Relaxed structures from a DFT study of H on Se's site in WSe2 (P63/mmc)

They can include metastable forms and reference structures, such as a clean host or a free molecule. Learned potentials proposed many of the starting structures, and made any amorphous part.

A periodic cell (HSe75W38, atomic moments summing to 0.9 μB), relaxed in r2SCAN+rVV10:
114
Lattice="-11.5501 -8.5737 0 -13.2001 5.7158 0 -6.6001 0 -13.1509" pbc="T T T"
Se -16.5 -7.623 -11.538
Se -24.751 -4.764 -11.53
Se -21.451 -4.765 -11.532
Se -18.151 -4.763 -11.537
Se -14.852 -4.764 -11.532
Se -26.401 -1.905 -11.531
Se -23.102 -1.906 -11.531
Se -19.801 -1.907 -11.533
Se -16.501 -1.907 -11.531
Se -13.202 -1.907 -11.53
Se -9.902 -1.907 -11.533
Se -24.752 0.951 -11.532
Se -21.452 0.951 -11.534
Se -18.15 0.951 -11.534
Se -14.851 0.951 -11.529
Se -11.551 0.951 -11.529
Se -8.254 0.95 -11.538
Se -19.802 3.809 -11.535
Se -16.501 3.809 -11.532
W -18.151 -6.669 -9.877
W -14.853 -6.669 -9.867
W -26.401 -3.81 -9.866
W -23.099 -3.811 -9.866
W -19.799 -3.812 -9.868
W -16.502 -3.812 -9.867
W -13.201 -3.812 -9.866
W -24.751 -0.952 -9.865
W -21.45 -0.953 -9.867
W -18.15 -0.953 -9.867
W -14.851 -0.954 -9.865
W -11.55 -0.953 -9.866
W -8.25 -0.952 -9.87
W -23.1 1.905 -9.868
W -19.8 1.905 -9.87
W -16.501 1.905 -9.866
W -13.2 1.905 -9.865
W -9.898 1.905 -9.867
W -18.152 4.764 -9.869
Se -16.507 -7.62 -8.205
Se -21.449 -4.765 -8.202
Se -18.152 -4.772 -8.204
Se -14.853 -4.766 -8.201
Se -11.551 -4.764 -8.202
Se -26.404 -1.905 -8.202
Se -23.1 -1.906 -8.202
Se -19.801 -1.908 -8.203
Se -16.502 -1.909 -8.202
Se -13.201 -1.907 -8.201
Se -9.899 -1.906 -8.203
Se -21.45 0.951 -8.204
Se -18.152 0.951 -8.203
Se -14.851 0.952 -8.201
Se -11.549 0.952 -8.201
Se -8.246 0.953 -8.205
Se -19.802 3.81 -8.206
Se -16.503 3.811 -8.204
Se -13.201 3.81 -8.202
Se -14.942 -6.665 -4.95
Se -11.555 -6.656 -4.983
Se -23.064 -3.808 -4.972
Se -13.213 -3.809 -4.973
Se -9.885 -3.791 -4.981
Se -21.433 -0.946 -4.974
Se -18.14 -0.942 -4.965
Se -14.845 -0.946 -4.98
Se -11.529 -0.936 -4.986
Se -8.196 -0.907 -4.977
Se -4.978 -0.909 -4.975
Se -19.786 1.933 -4.968
Se -16.49 1.928 -4.98
Se -13.166 1.921 -4.988
Se -9.783 1.911 -4.954
Se -14.844 4.783 -4.987
Se -19.741 -3.844 -4.948
Se -16.544 -3.846 -4.945
H -6.581 1.429 -4.306
W -13.215 -7.606 -3.324
W -21.404 -4.756 -3.298
W -14.874 -4.757 -3.3
W -11.545 -4.749 -3.321
W -8.24 -4.749 -3.315
W -23.093 -1.893 -3.318
W -19.79 -1.904 -3.299
W -16.49 -1.899 -3.301
W -13.19 -1.891 -3.32
W -9.874 -1.879 -3.323
W -6.588 -1.877 -3.294
W -18.137 0.971 -3.311
W -14.83 0.969 -3.324
W -11.51 0.968 -3.325
W -8.124 0.958 -3.276
W -5.05 0.952 -3.274
W -16.502 3.838 -3.322
W -13.185 3.824 -3.324
W -18.148 -4.727 -3.195
Se -14.873 -6.673 -1.65
Se -11.554 -6.656 -1.659
Se -23.086 -3.801 -1.656
Se -13.195 -3.799 -1.656
Se -9.891 -3.789 -1.658
Se -14.831 -0.928 -1.654
Se -11.531 -0.934 -1.661
Se -16.479 1.929 -1.657
Se -13.17 1.92 -1.662
Se -14.84 4.782 -1.662
Se -19.809 -3.768 -1.589
Se -16.47 -3.769 -1.594
Se -6.588 -3.8 -1.643
Se -21.448 -0.933 -1.649
Se -18.138 -0.932 -1.644
Se -8.241 -0.924 -1.629
Se -4.932 -0.927 -1.628
Se -9.851 1.899 -1.649
Se -6.586 1.943 -1.552

A periodic cell (HSe75W38, atomic moments summing to 0.9 μB), relaxed in r2SCAN+rVV10:
114
Lattice="-11.5501 -8.5737 0 -13.2001 5.7158 0 -6.6001 0 -13.1509" pbc="T T T"
Se -16.499 -7.625 -11.541
Se -24.752 -4.765 -11.532
Se -21.452 -4.765 -11.537
Se -18.15 -4.764 -11.542
Se -14.851 -4.766 -11.538
Se -26.401 -1.908 -11.536
Se -23.101 -1.908 -11.536
Se -19.8 -1.907 -11.537
Se -16.5 -1.908 -11.536
Se -13.202 -1.908 -11.536
Se -9.901 -1.908 -11.536
Se -14.852 0.95 -11.531
Se -11.551 0.949 -11.534
Se -8.252 0.948 -11.541
Se -24.751 0.95 -11.537
Se -21.45 0.95 -11.536
Se -18.151 0.95 -11.534
Se -19.801 3.808 -11.537
Se -16.501 3.808 -11.533
W -18.15 -6.671 -9.883
W -14.852 -6.671 -9.874
W -26.401 -3.812 -9.87
W -23.1 -3.812 -9.872
W -19.799 -3.814 -9.875
W -16.502 -3.815 -9.874
W -13.201 -3.814 -9.873
W -24.751 -0.955 -9.873
W -21.45 -0.955 -9.872
W -18.151 -0.956 -9.871
W -14.851 -0.956 -9.87
W -11.55 -0.956 -9.872
W -8.25 -0.954 -9.873
W -23.1 1.903 -9.873
W -19.801 1.904 -9.871
W -16.501 1.904 -9.869
W -13.2 1.903 -9.87
W -9.898 1.903 -9.874
W -18.152 4.763 -9.872
Se -16.506 -7.619 -8.211
Se -21.449 -4.766 -8.211
Se -18.151 -4.773 -8.212
Se -14.852 -4.767 -8.21
Se -11.55 -4.765 -8.21
Se -26.402 -1.906 -8.209
Se -23.1 -1.907 -8.209
Se -19.8 -1.91 -8.21
Se -16.502 -1.911 -8.208
Se -13.2 -1.909 -8.208
Se -9.898 -1.907 -8.209
Se -14.85 0.95 -8.207
Se -21.45 0.95 -8.209
Se -18.151 0.95 -8.208
Se -11.548 0.95 -8.209
Se -8.245 0.954 -8.212
Se -19.801 3.811 -8.208
Se -16.503 3.811 -8.207
Se -13.2 3.809 -8.207
Se -14.915 -6.643 -4.952
Se -11.558 -6.634 -4.977
Se -16.552 -3.869 -4.95
Se -23.083 -3.785 -4.972
Se -19.775 -3.847 -4.968
Se -13.219 -3.791 -4.971
Se -9.89 -3.76 -4.984
Se -21.443 -0.925 -4.986
Se -18.152 -0.927 -4.991
Se -14.859 -0.937 -4.991
Se -11.539 -0.916 -4.987
Se -13.188 1.938 -4.983
Se -19.795 1.972 -4.975
Se -16.504 1.955 -4.984
Se -9.841 1.955 -4.977
Se -14.853 4.803 -4.972
Se -8.21 -0.819 -4.943
Se -4.969 -0.83 -4.94
H -6.848 2.039 -4.215
W -13.209 -7.582 -3.306
W -18.192 -4.848 -3.274
W -14.867 -4.756 -3.295
W -21.433 -4.746 -3.296
W -11.544 -4.724 -3.32
W -8.242 -4.724 -3.326
W -23.094 -1.871 -3.321
W -19.792 -1.892 -3.328
W -16.513 -1.896 -3.329
W -13.2 -1.872 -3.327
W -9.887 -1.85 -3.321
W -6.59 -1.835 -3.3
W -18.147 0.988 -3.326
W -14.851 0.979 -3.33
W -11.527 0.991 -3.325
W -8.211 1.09 -3.258
W -13.194 3.842 -3.318
W -16.504 3.856 -3.308
W -4.939 1.018 -3.2
Se -11.54 -6.629 -1.656
Se -23.099 -3.773 -1.65
Se -16.533 -3.795 -1.651
Se -13.198 -3.772 -1.658
Se -9.889 -3.764 -1.663
Se -6.595 -3.769 -1.661
Se -21.438 -0.919 -1.664
Se -18.149 -0.926 -1.668
Se -14.858 -0.93 -1.668
Se -11.545 -0.916 -1.664
Se -16.495 1.934 -1.662
Se -13.197 1.929 -1.665
Se -14.844 4.794 -1.651
Se -14.817 -6.634 -1.593
Se -19.775 -3.785 -1.638
Se -8.248 -0.887 -1.645
Se -4.936 -0.931 -1.607
Se -9.899 1.931 -1.62
Se -6.582 1.923 -1.526

A periodic cell (HSe35W18, charge +1), relaxed in HSE06:
54
Lattice="9.9001 0 0 4.95 8.5737 0 0 0 13.1509" pbc="T T T"
Se 1.657 0.949 1.632
Se 8.249 0.949 1.633
Se 4.953 0.95 1.636
Se 3.305 3.809 1.635
Se 6.601 3.809 1.635
Se 9.903 3.812 1.633
Se 4.953 6.666 1.636
Se 8.254 6.668 1.637
Se 11.552 6.668 1.637
W 3.298 1.898 3.284
W 6.597 1.899 3.285
W 9.898 1.898 3.276
W 4.948 4.756 3.287
W 8.248 4.756 3.284
W 11.547 4.756 3.284
W 6.597 7.614 3.285
W 9.898 7.614 3.288
W 13.198 7.615 3.286
Se 1.65 0.954 4.929
Se 4.953 0.952 4.935
Se 8.256 0.953 4.929
Se 3.302 3.808 4.933
Se 6.605 3.808 4.934
Se 9.903 3.804 4.929
Se 4.953 6.668 4.934
Se 8.252 6.665 4.935
Se 11.555 6.666 4.934
Se 9.899 7.618 8.147
Se 3.235 1.896 8.185
Se 6.659 1.903 8.19
Se 8.281 4.712 8.175
Se 11.513 4.708 8.181
Se 4.947 4.758 8.206
Se 6.571 7.667 8.177
Se 13.231 7.665 8.186
H 9.896 1.907 8.948
W 4.949 0.953 9.8
W 3.266 3.791 9.838
W 6.644 3.798 9.833
W 4.96 6.708 9.833
W 8.257 6.669 9.804
W 11.551 6.664 9.8
W 1.587 0.977 9.867
W 8.326 0.988 9.863
W 9.896 3.744 9.868
Se 3.284 1.878 11.482
Se 6.613 1.874 11.474
Se 4.955 4.763 11.463
Se 8.275 4.77 11.488
Se 11.523 4.759 11.485
Se 6.623 7.633 11.487
Se 9.903 7.62 11.451
Se 13.18 7.639 11.476
Se 9.899 1.9 11.584

A periodic cell (HSe35W18, net moment 1 μB), relaxed in HSE06:
54
Lattice="9.9001 0 0 4.95 8.5737 0 0 0 13.1509" pbc="T T T"
Se 1.654 0.951 1.615
Se 4.951 0.952 1.618
Se 8.247 0.951 1.615
Se 3.3 3.811 1.617
Se 6.599 3.812 1.618
Se 9.901 3.814 1.615
Se 4.95 6.668 1.618
Se 8.252 6.67 1.619
Se 11.551 6.669 1.617
W 3.295 1.901 3.268
W 6.596 1.901 3.268
W 9.896 1.9 3.26
W 4.945 4.759 3.269
W 8.246 4.758 3.268
W 11.545 4.759 3.268
W 6.595 7.617 3.269
W 9.897 7.616 3.27
W 13.196 7.617 3.268
Se 1.646 0.956 4.917
Se 4.951 0.954 4.919
Se 8.255 0.955 4.916
Se 3.299 3.81 4.92
Se 6.601 3.81 4.918
Se 9.901 3.805 4.916
Se 4.95 6.67 4.92
Se 8.251 6.668 4.919
Se 11.553 6.668 4.92
Se 9.904 7.619 8.146
Se 3.236 1.886 8.184
Se 6.655 1.928 8.169
Se 8.253 4.714 8.157
Se 11.491 4.7 8.186
Se 4.941 4.761 8.183
Se 6.577 7.66 8.172
Se 13.241 7.692 8.188
H 9.949 1.867 8.932
W 4.961 0.956 9.8
W 8.33 1.055 9.842
W 3.282 3.799 9.818
W 6.619 3.814 9.828
W 4.968 6.686 9.823
W 8.258 6.664 9.802
W 11.553 6.673 9.796
W 1.618 0.941 9.891
W 9.833 3.733 9.859
Se 9.912 7.618 11.442
Se 13.194 7.655 11.444
Se 3.314 1.896 11.477
Se 6.615 1.885 11.466
Se 4.939 4.763 11.465
Se 8.263 4.771 11.484
Se 11.522 4.755 11.451
Se 6.619 7.598 11.491
Se 9.916 1.9 11.583

A periodic cell (HSe35W18, charge -1), relaxed in HSE06:
54
Lattice="9.9001 0 0 4.95 8.5737 0 0 0 13.1509" pbc="T T T"
Se 1.65 0.956 1.619
Se 4.947 0.958 1.622
Se 8.243 0.957 1.617
Se 3.295 3.817 1.621
Se 6.594 3.818 1.621
Se 9.896 3.82 1.618
Se 4.946 6.675 1.621
Se 8.249 6.676 1.623
Se 11.548 6.675 1.618
W 3.29 1.906 3.273
W 6.592 1.907 3.271
W 9.891 1.906 3.263
W 4.939 4.764 3.273
W 8.241 4.764 3.271
W 11.54 4.765 3.271
W 6.591 7.622 3.273
W 9.895 7.621 3.273
W 13.191 7.623 3.271
Se 1.641 0.962 4.921
Se 4.948 0.959 4.923
Se 8.251 0.961 4.919
Se 3.293 3.816 4.925
Se 6.596 3.817 4.921
Se 9.897 3.811 4.92
Se 4.945 6.676 4.924
Se 8.248 6.674 4.923
Se 11.55 6.673 4.925
Se 6.642 1.971 8.145
Se 3.241 1.873 8.187
Se 8.22 4.71 8.15
Se 11.455 4.681 8.211
Se 4.918 4.767 8.175
Se 6.592 7.646 8.166
Se 9.925 7.616 8.156
Se 13.252 7.741 8.216
H 10.177 1.561 8.859
W 4.974 0.96 9.8
W 8.324 1.177 9.823
W 3.284 3.79 9.814
W 6.581 3.836 9.836
W 4.997 6.676 9.821
W 8.264 6.665 9.802
W 11.566 6.673 9.806
W 1.638 0.908 9.899
W 9.754 3.709 9.86
Se 11.5 4.742 11.431
Se 9.927 7.616 11.436
Se 13.21 7.694 11.411
Se 3.326 1.895 11.475
Se 6.604 1.901 11.468
Se 4.907 4.772 11.476
Se 8.247 4.782 11.485
Se 6.626 7.574 11.495
Se 9.933 1.897 11.581

A periodic cell (HSe35W18, charge -1, net moment 2 μB), relaxed in HSE06:
54
Lattice="9.9001 0 0 4.95 8.5737 0 0 0 13.1509" pbc="T T T"
Se 1.657 0.949 1.633
Se 8.25 0.95 1.633
Se 4.954 0.951 1.636
Se 3.304 3.81 1.635
Se 6.602 3.81 1.636
Se 9.903 3.813 1.633
Se 4.953 6.666 1.636
Se 8.254 6.668 1.636
Se 11.553 6.668 1.636
W 3.298 1.899 3.288
W 6.6 1.899 3.288
W 9.899 1.899 3.279
W 4.948 4.756 3.289
W 8.249 4.757 3.288
W 11.549 4.758 3.288
W 6.599 7.616 3.288
W 9.899 7.615 3.289
W 13.198 7.616 3.288
Se 1.649 0.954 4.937
Se 4.953 0.952 4.94
Se 8.259 0.954 4.937
Se 3.302 3.808 4.941
Se 6.605 3.808 4.941
Se 9.904 3.804 4.937
Se 4.953 6.668 4.94
Se 8.253 6.666 4.94
Se 11.555 6.667 4.941
Se 3.22 1.887 8.194
Se 6.643 1.889 8.193
Se 8.262 4.7 8.195
Se 11.498 4.698 8.194
Se 4.934 4.751 8.199
Se 9.882 7.607 8.177
Se 6.554 7.657 8.194
Se 13.211 7.66 8.193
H 9.867 1.875 8.985
W 4.938 0.947 9.822
W 3.278 3.796 9.835
W 6.598 3.793 9.838
W 4.937 6.673 9.839
W 8.236 6.659 9.826
W 11.541 6.658 9.823
W 1.591 0.963 9.892
W 8.284 0.97 9.89
W 9.884 3.752 9.892
Se 3.288 1.891 11.489
Se 6.576 1.886 11.492
Se 4.934 4.751 11.478
Se 8.23 4.759 11.493
Se 11.536 4.755 11.491
Se 6.591 7.6 11.494
Se 9.885 7.609 11.46
Se 13.174 7.604 11.492
Se 9.883 1.891 11.593

A periodic cell (HSe35W18, charge +1), relaxed in DD-RSH-CAM:
54
Lattice="9.9001 0 0 4.95 8.5737 0 0 0 13.1509" pbc="T T T"
Se 1.657 0.949 1.628
Se 8.25 0.949 1.628
Se 4.953 0.95 1.631
Se 3.305 3.809 1.63
Se 6.602 3.809 1.63
Se 9.903 3.812 1.628
Se 4.953 6.666 1.63
Se 8.254 6.668 1.632
Se 11.552 6.668 1.631
W 3.298 1.898 3.284
W 6.598 1.899 3.284
W 9.898 1.898 3.276
W 4.948 4.756 3.285
W 8.248 4.755 3.283
W 11.547 4.755 3.283
W 6.597 7.615 3.284
W 9.898 7.614 3.286
W 13.198 7.615 3.285
Se 1.649 0.954 4.934
Se 4.954 0.952 4.938
Se 8.258 0.954 4.936
Se 3.303 3.809 4.937
Se 6.605 3.808 4.938
Se 9.903 3.803 4.935
Se 4.954 6.668 4.938
Se 8.252 6.665 4.938
Se 11.555 6.666 4.938
Se 9.899 7.617 8.144
Se 3.235 1.897 8.183
Se 6.661 1.904 8.186
Se 8.279 4.709 8.173
Se 11.513 4.707 8.179
Se 4.947 4.758 8.201
Se 6.569 7.666 8.174
Se 13.233 7.666 8.184
H 9.9 1.905 8.909
W 4.951 0.952 9.803
W 3.268 3.792 9.839
W 6.64 3.8 9.835
W 4.96 6.704 9.835
W 8.257 6.67 9.806
W 11.551 6.666 9.804
W 1.586 0.978 9.869
W 8.325 0.99 9.866
W 9.895 3.742 9.87
Se 3.283 1.877 11.487
Se 6.613 1.875 11.48
Se 4.954 4.763 11.473
Se 8.275 4.768 11.494
Se 11.522 4.759 11.49
Se 6.622 7.633 11.492
Se 9.902 7.619 11.457
Se 13.181 7.639 11.482
Se 9.899 1.9 11.591

A periodic cell (HSe35W18, net moment 1 μB), relaxed in DD-RSH-CAM:
54
Lattice="9.9001 0 0 4.95 8.5737 0 0 0 13.1509" pbc="T T T"
Se 1.655 0.951 1.612
Se 4.951 0.953 1.614
Se 8.247 0.951 1.611
Se 3.301 3.812 1.614
Se 6.599 3.812 1.614
Se 9.901 3.815 1.611
Se 4.951 6.668 1.614
Se 8.253 6.67 1.616
Se 11.551 6.669 1.613
W 3.295 1.901 3.269
W 6.596 1.901 3.268
W 9.896 1.9 3.26
W 4.945 4.759 3.27
W 8.246 4.758 3.268
W 11.545 4.759 3.268
W 6.595 7.617 3.269
W 9.897 7.616 3.27
W 13.196 7.617 3.268
Se 1.646 0.956 4.921
Se 4.952 0.954 4.923
Se 8.255 0.956 4.92
Se 3.299 3.81 4.924
Se 6.601 3.81 4.922
Se 9.901 3.805 4.92
Se 4.95 6.67 4.924
Se 8.251 6.668 4.923
Se 11.553 6.668 4.924
Se 9.904 7.619 8.142
Se 3.235 1.886 8.179
Se 6.656 1.927 8.165
Se 8.254 4.713 8.152
Se 11.491 4.7 8.181
Se 4.941 4.761 8.179
Se 6.577 7.66 8.168
Se 13.24 7.692 8.184
H 9.949 1.868 8.941
W 4.96 0.956 9.799
W 8.33 1.055 9.841
W 3.282 3.799 9.817
W 6.62 3.814 9.827
W 4.968 6.687 9.822
W 8.258 6.663 9.801
W 11.553 6.673 9.795
W 1.619 0.942 9.891
W 9.834 3.733 9.859
Se 9.912 7.618 11.445
Se 13.193 7.654 11.447
Se 3.313 1.896 11.481
Se 6.615 1.884 11.469
Se 4.939 4.763 11.468
Se 8.264 4.771 11.487
Se 11.521 4.755 11.455
Se 6.619 7.597 11.494
Se 9.916 1.9 11.587

A periodic cell (HSe35W18, charge -1), relaxed in DD-RSH-CAM:
54
Lattice="9.9001 0 0 4.95 8.5737 0 0 0 13.1509" pbc="T T T"
Se 1.651 0.956 1.615
Se 4.947 0.958 1.618
Se 8.243 0.958 1.612
Se 3.296 3.817 1.617
Se 6.595 3.819 1.617
Se 9.897 3.82 1.614
Se 4.947 6.675 1.617
Se 8.25 6.676 1.619
Se 11.548 6.675 1.614
W 3.29 1.906 3.273
W 6.592 1.907 3.271
W 9.891 1.905 3.262
W 4.939 4.764 3.274
W 8.241 4.764 3.272
W 11.54 4.765 3.271
W 6.591 7.622 3.273
W 9.895 7.621 3.274
W 13.191 7.623 3.271
Se 1.642 0.962 4.925
Se 4.948 0.96 4.927
Se 8.251 0.961 4.923
Se 3.293 3.816 4.929
Se 6.597 3.817 4.925
Se 9.897 3.811 4.924
Se 4.946 6.676 4.928
Se 8.248 6.674 4.927
Se 11.551 6.674 4.929
Se 6.642 1.97 8.142
Se 8.221 4.709 8.146
Se 3.24 1.873 8.183
Se 11.455 4.681 8.207
Se 4.918 4.767 8.171
Se 6.59 7.647 8.162
Se 9.925 7.616 8.152
Se 13.251 7.741 8.212
H 10.171 1.565 8.864
W 4.973 0.961 9.8
W 8.325 1.174 9.823
W 3.284 3.79 9.813
W 6.582 3.836 9.835
W 4.995 6.676 9.82
W 8.264 6.665 9.801
W 11.566 6.673 9.806
W 1.638 0.909 9.899
W 9.756 3.71 9.86
Se 11.5 4.742 11.435
Se 9.927 7.616 11.439
Se 13.209 7.694 11.415
Se 3.326 1.895 11.478
Se 6.604 1.9 11.47
Se 4.907 4.772 11.479
Se 8.248 4.781 11.487
Se 6.625 7.574 11.497
Se 9.932 1.897 11.585

A periodic cell (HSe35W18, charge -1, net moment 2 μB), relaxed in DD-RSH-CAM:
54
Lattice="9.9001 0 0 4.95 8.5737 0 0 0 13.1509" pbc="T T T"
Se 1.657 0.949 1.629
Se 8.25 0.95 1.629
Se 4.954 0.951 1.632
Se 3.304 3.811 1.632
Se 6.603 3.81 1.632
Se 9.904 3.813 1.629
Se 4.953 6.666 1.633
Se 8.255 6.668 1.633
Se 11.553 6.668 1.632
W 3.298 1.899 3.288
W 6.6 1.899 3.288
W 9.899 1.899 3.278
W 4.948 4.756 3.29
W 8.249 4.757 3.288
W 11.549 4.758 3.288
W 6.599 7.615 3.288
W 9.899 7.615 3.289
W 13.198 7.616 3.288
Se 1.649 0.954 4.941
Se 4.954 0.953 4.944
Se 8.259 0.954 4.941
Se 3.302 3.808 4.945
Se 6.605 3.808 4.945
Se 9.904 3.804 4.941
Se 4.954 6.668 4.944
Se 8.253 6.667 4.944
Se 11.555 6.667 4.945
Se 3.218 1.887 8.19
Se 6.643 1.889 8.188
Se 8.262 4.699 8.191
Se 11.497 4.697 8.19
Se 4.934 4.751 8.195
Se 9.882 7.607 8.173
Se 6.553 7.658 8.189
Se 13.212 7.661 8.188
H 9.866 1.875 8.994
W 4.938 0.948 9.821
W 3.278 3.796 9.834
W 6.598 3.793 9.837
W 4.937 6.673 9.838
W 8.235 6.659 9.825
W 11.542 6.657 9.822
W 1.591 0.963 9.892
W 8.284 0.97 9.89
W 9.884 3.752 9.893
Se 3.287 1.89 11.492
Se 6.576 1.885 11.495
Se 4.934 4.75 11.481
Se 8.23 4.759 11.496
Se 11.535 4.755 11.494
Se 6.591 7.6 11.497
Se 9.885 7.609 11.462
Se 13.174 7.604 11.495
Se 9.882 1.891 11.598

A periodic cell (HSe35W18, net moment 1 μB), relaxed in HSE06:
54
Lattice="9.9001 0 0 4.95 8.5737 0 0 0 13.1509" pbc="T T T"
Se 1.653 0.953 1.616
Se 4.95 0.956 1.618
Se 8.246 0.953 1.615
Se 3.299 3.813 1.617
Se 6.598 3.813 1.618
Se 9.899 3.817 1.615
Se 4.949 6.67 1.618
Se 8.251 6.672 1.62
Se 11.549 6.672 1.618
W 3.295 1.902 3.269
W 6.596 1.902 3.268
W 9.895 1.902 3.26
W 4.945 4.759 3.269
W 8.245 4.759 3.268
W 11.545 4.759 3.268
W 6.595 7.618 3.269
W 9.896 7.619 3.27
W 13.196 7.618 3.268
Se 1.644 0.958 4.916
Se 4.95 0.956 4.92
Se 8.255 0.957 4.916
Se 3.298 3.812 4.92
Se 6.601 3.811 4.919
Se 9.9 3.807 4.917
Se 4.949 6.67 4.918
Se 8.249 6.67 4.919
Se 11.551 6.67 4.919
Se 9.9 7.625 8.145
Se 3.216 1.886 8.186
Se 6.683 1.904 8.188
Se 8.274 4.724 8.172
Se 11.5 4.717 8.184
Se 4.944 4.756 8.18
Se 6.559 7.646 8.156
Se 13.249 7.656 8.167
H 9.908 1.929 8.978
W 4.954 0.957 9.792
W 8.38 0.972 9.838
W 3.281 3.807 9.816
W 6.622 3.821 9.82
W 4.961 6.683 9.826
W 8.248 6.681 9.8
W 11.557 6.681 9.798
W 1.545 0.934 9.855
W 9.873 3.796 9.893
Se 3.279 1.884 11.446
Se 6.628 1.882 11.44
Se 9.904 7.633 11.44
Se 4.945 4.752 11.464
Se 8.238 4.792 11.49
Se 11.552 4.781 11.477
Se 6.614 7.628 11.482
Se 13.191 7.643 11.464
Se 9.904 1.923 11.58

A periodic cell (HSe35W18, net moment 1 μB), relaxed in DD-RSH-CAM:
54
Lattice="9.9001 0 0 4.95 8.5737 0 0 0 13.1509" pbc="T T T"
Se 1.653 0.954 1.613
Se 4.95 0.956 1.615
Se 8.246 0.954 1.613
Se 3.3 3.813 1.615
Se 6.599 3.813 1.616
Se 9.899 3.817 1.613
Se 4.95 6.67 1.616
Se 8.251 6.673 1.617
Se 11.549 6.672 1.616
W 3.295 1.902 3.269
W 6.596 1.902 3.268
W 9.895 1.902 3.259
W 4.945 4.759 3.27
W 8.245 4.759 3.268
W 11.545 4.759 3.268
W 6.594 7.618 3.269
W 9.896 7.619 3.27
W 13.196 7.618 3.268
Se 1.645 0.958 4.918
Se 4.951 0.957 4.922
Se 8.255 0.957 4.918
Se 3.298 3.812 4.922
Se 6.601 3.811 4.922
Se 9.9 3.807 4.919
Se 4.949 6.671 4.921
Se 8.249 6.671 4.921
Se 11.551 6.67 4.922
Se 9.9 7.624 8.142
Se 3.215 1.886 8.184
Se 6.683 1.904 8.186
Se 8.274 4.723 8.169
Se 11.5 4.716 8.181
Se 4.944 4.756 8.178
Se 6.558 7.647 8.153
Se 13.248 7.656 8.164
H 9.909 1.928 8.974
W 4.954 0.957 9.792
W 8.38 0.972 9.839
W 3.281 3.806 9.816
W 6.623 3.821 9.82
W 4.961 6.685 9.826
W 8.248 6.681 9.8
W 11.557 6.681 9.798
W 1.545 0.936 9.856
W 9.874 3.796 9.894
Se 3.278 1.883 11.448
Se 6.627 1.881 11.442
Se 9.903 7.632 11.442
Se 4.945 4.752 11.466
Se 8.238 4.792 11.493
Se 11.552 4.781 11.48
Se 6.614 7.629 11.484
Se 13.19 7.643 11.466
Se 9.904 1.922 11.584

A periodic cell (HSe35W18, atomic moments summing to 0.9 μB), relaxed in r2SCAN+rVV10:
54
Lattice="9.9001 0 0 4.95 8.5737 0 0 0 13.1509" pbc="T T T"
Se 1.654 0.952 1.604
Se 4.95 0.955 1.605
Se 8.246 0.952 1.603
Se 3.3 3.812 1.605
Se 6.599 3.812 1.605
Se 9.9 3.816 1.603
Se 4.95 6.669 1.605
Se 8.252 6.671 1.608
Se 11.549 6.671 1.606
W 3.296 1.901 3.269
W 6.597 1.901 3.268
W 9.896 1.901 3.258
W 4.946 4.758 3.268
W 8.246 4.759 3.268
W 11.545 4.759 3.268
W 6.595 7.618 3.268
W 9.897 7.619 3.27
W 13.197 7.618 3.268
Se 1.645 0.957 4.927
Se 4.951 0.956 4.931
Se 8.256 0.956 4.927
Se 3.299 3.811 4.931
Se 6.601 3.81 4.93
Se 9.9 3.806 4.928
Se 4.95 6.669 4.929
Se 8.25 6.67 4.93
Se 11.552 6.669 4.93
Se 6.558 7.648 8.145
Se 9.901 7.626 8.136
Se 3.211 1.886 8.178
Se 6.686 1.903 8.18
Se 8.275 4.721 8.16
Se 11.5 4.714 8.171
Se 4.943 4.754 8.17
Se 13.249 7.657 8.155
H 9.889 1.986 8.934
W 4.953 0.959 9.796
W 8.384 0.969 9.843
W 3.277 3.805 9.818
W 6.624 3.821 9.822
W 4.96 6.684 9.826
W 8.248 6.678 9.801
W 11.557 6.678 9.799
W 1.542 0.932 9.861
W 9.875 3.788 9.891
Se 3.279 1.884 11.462
Se 6.628 1.883 11.454
Se 4.945 4.752 11.477
Se 8.241 4.788 11.501
Se 11.548 4.779 11.49
Se 6.614 7.625 11.495
Se 9.904 7.633 11.452
Se 13.19 7.641 11.477
Se 9.905 1.92 11.597
